Relaxed structures: TiW4

Films of TiW4 with (100) faces were cut to different thicknesses. Each has the bulk's composition, and bare surfaces. Indices refer to the conventional cell of the ordered crystal (C2/m). On the cubic axes of the simpler crystal in which Ti and W aren't told apart, (100) is of the type {211}. The in-plane lattice was held at the bulk's, and all atoms relaxed.

The (100) surface of TiW4 (C2/m), 6.4 Å film, relaxed in PBEsol (VASP):
5
Lattice="4.4434 0 0 0 2.746 0 0 0 18.0997" pbc="T T F"
W 0 2.674 6.653
W 2.222 0.871 7.753
Ti 0 1.824 9.05
W 2.222 0.032 10.347
W 0 0.975 11.447

The (100) surface of TiW4 (C2/m), 12.8 Å film, relaxed in PBEsol (VASP):
10
Lattice="4.4434 0 0 0 2.746 0 0 0 24.495" pbc="T T F"
W 0 2.638 6.662
W 2.222 0.861 7.755
Ti 0 1.806 9.029
W 2.222 0.001 10.344
W 0 0.892 11.594
W 2.222 1.835 12.901
W 0 2.726 14.151
Ti 2.222 0.921 15.466
W 0 1.867 16.74
W 2.222 0.089 17.833

The (100) surface of TiW4 (C2/m), 19.2 Å film, relaxed in PBEsol (VASP):
15
Lattice="4.4434 0 0 0 2.746 0 0 0 30.8903" pbc="T T F"
W 0 2.649 6.658
W 2.222 0.862 7.755
Ti 0 1.812 9.029
W 2.222 0.003 10.337
W 0 0.886 11.596
W 2.222 1.836 12.898
W 0 2.719 14.158
Ti 2.222 0.903 15.445
W 0 1.833 16.732
W 2.222 2.716 17.992
W 0 0.92 19.294
W 2.222 1.803 20.553
Ti 0 2.74 21.861
W 2.222 0.944 23.136
W 0 1.903 24.232
